CdPd5Zn2 (P42/mmc)

This crystal was built from MgAg5Zn2 (I4/mmm) by replacing Mg by Cd, then replacing Ag by Pd, then rearranging the Cd and Zn atoms into a pattern of space group P42/mmc.

How was it computed?
Structure relaxed by r2SCAN in the program VASP. Relaxed separately: PBEsol (VASP) and the machine-learned potential MACE-MPA-0.

Computing times, on virtual CPUs of a shared AMD EPYC server
Method | k-points | One run
r2SCAN (VASP) | 6×6×6 | not given
r2SCAN (GPAW) | 6×6×6 | 48 min on 8 CPUs
PBEsol (VASP) | 6×6×6 | not given
TM (VASP) | 6×6×6 | not given
MACE-MPA-0 | n/a | under 1 s on 1 CPU
PBEsol+DMFT (w2dynamics) | 6×6×6 | not given
One run is the wall time to compute the 16-atom cell from scratch, at fixed geometry with those k-points, plus any analysis of its bands, orbitals and charges, which differs between methods. DMFT's k-points and times are for primitive cells, which can have fewer atoms, and one run covers its bands and all the iterations of its loop.

The density of states is a broadened average over interpolated bands, and can be 20% or more from the value at the Fermi level itself.

What does the calculation predict?
Method | Formation energy (eV/atom) | Volume per atom (Å³) | Density of states within 0.4 eV of E_F (states/eV per atom)
r2SCAN | −0.431 | 15.06 | 0.33
PBEsol | −0.404 | 14.70 | 0.36
MACE-MPA-0 | −0.407 | 15.61 | n/a

It has no band gap in r2SCAN, and the states at the Fermi level are mainly Pd d. Dynamical mean-field theory (PBEsol+DMFT in w2dynamics; U = 5.1 eV and J = 0.7 eV on Pd d) describes the paramagnet at 600 K. Such results depend on U and J. The paramagnet is a Fermi liquid. It has a mass enhancement of 1.0 and no large unscreened d moment.

What is known of its stability?
At 0 K, MACE-MPA-0 finds almost no stiffness against one strain.

Where are the atoms?
The crystal is tetragonal (P42/mmc). Its primitive cell in POSCAR format:
CdPd5Zn2
1.0
0 0 -6.2997
0 6.0719 0
6.2997 0 0
Cd Zn Pd
2 4 10
Direct
0 0 0
0 0.5 0
0.5 0.5 0.5
0.5 0 0.5
0 0 0.5
0.5 0.5 0
0.5 0 0
0 0.5 0.5
0.7366 0.25 0.2634
0.2634 0.75 0.7366
0.7366 0.25 0.7366
0.2634 0.75 0.2634
0.2634 0.25 0.2634
0.7366 0.75 0.7366
0.7366 0.75 0.2634
0.2634 0.25 0.7366